Relaxed structures: HfFe2

In HfFe2, one Hf atom in 8 was replaced by V, Zr or Ta. All runs used one cell of 24 atoms, in which the atoms and the lattice relaxed.

V substituting for Hf in HfFe2 (Fd-3m), 1 in 8, spin-polarized, relaxed in PBEsol (doubtful):
{"group": "P-43m", "cell": {"a": 6.842}, "sites": [["Fe", "4e", 0.3746, 0.3746, 0.3746], ["Fe", "12i", 0.1244, 0.1244, 0.3735], ["Hf", "3c", 0, 0.5, 0.5], ["Hf", "4e", 0.244, 0.244, 0.756], ["V", "1a", 0, 0, 0]]}

Zr substituting for Hf in HfFe2 (Fd-3m), 1 in 8, spin-polarized, relaxed in PBEsol:
{"group": "P-43m", "cell": {"a": 6.889}, "sites": [["Fe", "4e", 0.3751, 0.3751, 0.3751], ["Fe", "12i", 0.1255, 0.1255, 0.3761], ["Hf", "3c", 0, 0.5, 0.5], ["Hf", "4e", 0.2501, 0.2501, 0.7499], ["Zr", "1a", 0, 0, 0]]}

Ta substituting for Hf in HfFe2 (Fd-3m), 1 in 8, spin-polarized, relaxed in PBEsol:
{"group": "P-43m", "cell": {"a": 6.865}, "sites": [["Fe", "4e", 0.3747, 0.3747, 0.3747], ["Fe", "12i", 0.1241, 0.1241, 0.3732], ["Hf", "3c", 0, 0.5, 0.5], ["Hf", "4e", 0.2488, 0.2488, 0.7512], ["Ta", "1a", 0, 0, 0]]}
